Crystal record: MnGeBr4 (C2/m)

This crystal was built from MnGeCl4 (C2/m) by replacing Cl by Br.

Structure relaxed by r2SCAN+rVV10 in our DFT code. Also run on that structure: the hybrid HSE06 (our DFT code) and LDA+U (VASP; U = 4 eV on Mn d). Relaxed separately: rVV10 (our DFT code).

Computing times, on virtual CPUs of a shared AMD EPYC server
Method | k-points | One run
r2SCAN+rVV10 (our DFT code) | 7×7×4 | 45 s on 2 CPUs
rVV10 (our DFT code) | 7×7×4 | 72 s on 1 CPU
LDA+U (VASP) | 7×7×4 | not given
r2SCAN+rVV10 (our DFT code, second run) | 7×7×4 | 74 s on 1 CPU
HSE06 (our DFT code) | 4×4×2 | 62 s on 1 CPU
r2SCANh (our DFT code) | 4×4×2 | 46 s on 2 CPUs
PBEsol+DMFT (w2dynamics) | 10×10×6 | not given
One run is the wall time to compute the 6-atom cell from scratch, at fixed geometry with those k-points, plus any analysis of its bands, orbitals and charges, which differs between methods. DMFT's k-points and times are for primitive cells, which can have fewer atoms, and one run covers its bands and all the iterations of its loop.

The formation energy's elemental references include the Br2 molecule and antiferromagnetic fcc Mn. Bulk MnGeBr4 was computed with parallel spins. At its relaxed geometry under rVV10, the lower of two antiparallel starts ends within 15 meV per magnetic atom, so the true order is left open.

Property | r2SCAN+rVV10 | HSE06 | rVV10 | LDA+U
Band gap (eV) | 2.67 | 3.39 | 1.60 | 2.42
Formation energy (eV/atom) | −1.099 | n/a | −0.939 | n/a
Spin moment per atom (μB) | 0.83 | 0.83 | 0.83 | 0.83
Volume per atom (Å³) | 27.91 | n/a | 28.48 | n/a
Bulk modulus (GPa) | 21 | n/a | 22 | n/a
Harmonic-mean hole mass (m_e) | 1.11 | n/a | n/a | n/a
Shear modulus (GPa) | 11 | n/a | 10 | n/a

In r2SCAN+rVV10 the valence edge is mainly Br p and Ge s; the conduction edge is mainly Mn d. r2SCAN-L in the program VASP has no result, as it failed a test of convergence. Dynamical mean-field theory (PBEsol+DMFT in w2dynamics; U = 6.8 eV and J = 0.76 eV on Mn d; a static U of 3 eV on Br p) describes the paramagnet at 600 K. Such results depend on U and J, and a gap is typically 0.6 eV off. The paramagnet is an insulator, whose states are 19% Mn d just below the gap and 0% just above. It has a gap of about 3.1 eV and unscreened d moments of up to 4.9 μB.

At 0 K, rVV10 finds no imaginary vibration at the zone centre.

The crystal is monoclinic (C2/m). Its primitive cell in extended XYZ format, in Å:
6
Lattice="6.3618 -1.9514 0.0728 6.3618 1.9514 0.0728 -1.3166 0 6.7289" pbc="T T T"
Br 1.122 0 2.444
Br 10.285 0 4.43
Br 4.665 0 0.838
Br 6.742 0 6.036
Mn 0 0 0
Ge 5.704 0 3.437

Mn has 6 Br at 2.69 to 2.70 Å; Ge has 6 Br at 2.80 Å.